Relaxed structures: NbCr2

In NbCr2, one Nb atom in 8 was replaced by Ni or Ir. All runs used one cell of 24 atoms, in which the atoms and the lattice relaxed.

NbCr2 (Fd-3m), relaxed in SOGGA (VASP):
{"group": "Fd-3m", "origin": 2, "cell": {"a": 6.853}, "sites": [["Cr", "16c", 0, 0, 0], ["Nb", "8b", 0.125, 0.125, 0.625]]}

NbCr2 (Fd-3m), relaxed in r2SCAN+SOC (our DFT code):
{"group": "Fd-3m", "origin": 2, "cell": {"a": 6.913}, "sites": [["Cr", "16c", 0, 0, 0], ["Nb", "8b", 0.125, 0.125, 0.625]]}

Ni substituting for Nb in NbCr2 (Fd-3m), 1 in 8, relaxed in r2SCAN (our DFT code):
{"group": "P-43m", "cell": {"a": 6.865}, "sites": [["Cr", "4e", 0.3733, 0.3733, 0.3733], ["Cr", "12i", 0.1222, 0.1222, 0.372], ["Nb", "3c", 0, 0.5, 0.5], ["Nb", "4e", 0.2445, 0.2445, 0.7555], ["Ni", "1a", 0, 0, 0]]}

Ni substituting for Nb in NbCr2 (Fd-3m), 1 in 8, relaxed in PBEsol (our DFT code):
{"group": "P-43m", "cell": {"a": 6.823}, "sites": [["Cr", "4e", 0.3736, 0.3736, 0.3736], ["Cr", "12i", 0.1222, 0.1222, 0.3717], ["Nb", "3c", 0, 0.5, 0.5], ["Nb", "4e", 0.2449, 0.2449, 0.7551], ["Ni", "1a", 0, 0, 0]]}

Ni substituting for Nb in NbCr2 (Fd-3m), 1 in 8, relaxed in SOGGA (VASP):
{"group": "P-43m", "cell": {"a": 6.805}, "sites": [["Cr", "4e", 0.3737, 0.3737, 0.3737], ["Cr", "12i", 0.1223, 0.1223, 0.3718], ["Nb", "3c", 0, 0.5, 0.5], ["Nb", "4e", 0.245, 0.245, 0.755], ["Ni", "1a", 0, 0, 0]]}

Ni substituting for Nb in NbCr2 (Fd-3m), 1 in 8, relaxed in r2SCAN+SOC (our DFT code):
{"group": "P-43m", "cell": {"a": 6.865}, "sites": [["Cr", "4e", 0.3733, 0.3733, 0.3733], ["Cr", "12i", 0.1222, 0.1222, 0.372], ["Nb", "3c", 0, 0.5, 0.5], ["Nb", "4e", 0.2445, 0.2445, 0.7555], ["Ni", "1a", 0, 0, 0]]}

Ni substituting for Nb in NbCr2 (Fd-3m), 1 in 8, relaxed in HSE06 (our DFT code):
{"group": "P-43m", "cell": {"a": 6.824}, "sites": [["Cr", "4e", 0.3723, 0.3723, 0.3723], ["Cr", "12i", 0.1222, 0.1222, 0.3728], ["Nb", "3c", 0, 0.5, 0.5], ["Nb", "4e", 0.243, 0.243, 0.757], ["Ni", "1a", 0, 0, 0]]}

Ir substituting for Nb in NbCr2 (Fd-3m), 1 in 8, relaxed in r2SCAN (our DFT code):
{"group": "P-43m", "cell": {"a": 6.877}, "sites": [["Cr", "4e", 0.3733, 0.3733, 0.3733], ["Cr", "12i", 0.1235, 0.1235, 0.3741], ["Ir", "1a", 0, 0, 0], ["Nb", "3c", 0, 0.5, 0.5], ["Nb", "4e", 0.2452, 0.2452, 0.7548]]}

Ir substituting for Nb in NbCr2 (Fd-3m), 1 in 8, relaxed in PBEsol (our DFT code):
{"group": "P-43m", "cell": {"a": 6.835}, "sites": [["Cr", "4e", 0.3736, 0.3736, 0.3736], ["Cr", "12i", 0.1233, 0.1233, 0.3736], ["Ir", "1a", 0, 0, 0], ["Nb", "3c", 0, 0.5, 0.5], ["Nb", "4e", 0.2459, 0.2459, 0.7541]]}

Ir substituting for Nb in NbCr2 (Fd-3m), 1 in 8, relaxed in SOGGA (VASP):
{"group": "P-43m", "cell": {"a": 6.817}, "sites": [["Cr", "4e", 0.3737, 0.3737, 0.3737], ["Cr", "12i", 0.1234, 0.1234, 0.3736], ["Ir", "1a", 0, 0, 0], ["Nb", "3c", 0, 0.5, 0.5], ["Nb", "4e", 0.2459, 0.2459, 0.7541]]}

Ir substituting for Nb in NbCr2 (Fd-3m), 1 in 8, relaxed in r2SCAN+SOC (our DFT code):
{"group": "P-43m", "cell": {"a": 6.877}, "sites": [["Cr", "4e", 0.3733, 0.3733, 0.3733], ["Cr", "12i", 0.1235, 0.1235, 0.374], ["Ir", "1a", 0, 0, 0], ["Nb", "3c", 0, 0.5, 0.5], ["Nb", "4e", 0.2453, 0.2453, 0.7547]]}

Ir substituting for Nb in NbCr2 (Fd-3m), 1 in 8, relaxed in HSE06 (our DFT code):
{"group": "P-43m", "cell": {"a": 6.838}, "sites": [["Cr", "4e", 0.3727, 0.3727, 0.3727], ["Cr", "12i", 0.1243, 0.1243, 0.3759], ["Ir", "1a", 0, 0, 0], ["Nb", "3c", 0, 0.5, 0.5], ["Nb", "4e", 0.2408, 0.2408, 0.7592]]}
